Relaxed structures: LaYAl2O6

In LaYAl2O6, every Al atom was replaced by Sc or Ga. Each began in the structure of LaYAl2O6, and the atoms and the lattice relaxed within its symmetry.

LaYSc2O6 (P4/mmm), unstable to distortion according to a learned potential, relaxed in PBE (VASP):
{"group": "P4/mmm", "cell": {"a": 4.047, "c": 8.092}, "sites": [["La", "1c", 0.5, 0.5, 0], ["O", "1a", 0, 0, 0], ["O", "1b", 0, 0, 0.5], ["O", "4i", 0, 0.5, 0.256], ["Sc", "2g", 0, 0, 0.2532], ["Y", "1d", 0.5, 0.5, 0.5]]}

LaYGa2O6 (P4/mmm), unstable to distortion according to a learned potential, relaxed in PBE (VASP):
{"group": "P4/mmm", "cell": {"a": 3.877, "c": 7.75}, "sites": [["Ga", "2g", 0, 0, 0.2536], ["La", "1c", 0.5, 0.5, 0], ["O", "1a", 0, 0, 0], ["O", "1b", 0, 0, 0.5], ["O", "4i", 0, 0.5, 0.257], ["Y", "1d", 0.5, 0.5, 0.5]]}

LaYGa2O6 (P4/mmm), held on the lattice of LaYAl2O6, relaxed in PBE (VASP):
{"group": "P4/mmm", "cell": {"a": 3.763, "c": 7.524}, "sites": [["Ga", "2g", 0, 0, 0.2529], ["La", "1c", 0.5, 0.5, 0], ["O", "1a", 0, 0, 0], ["O", "1b", 0, 0, 0.5], ["O", "4i", 0, 0.5, 0.2573], ["Y", "1d", 0.5, 0.5, 0.5]]}
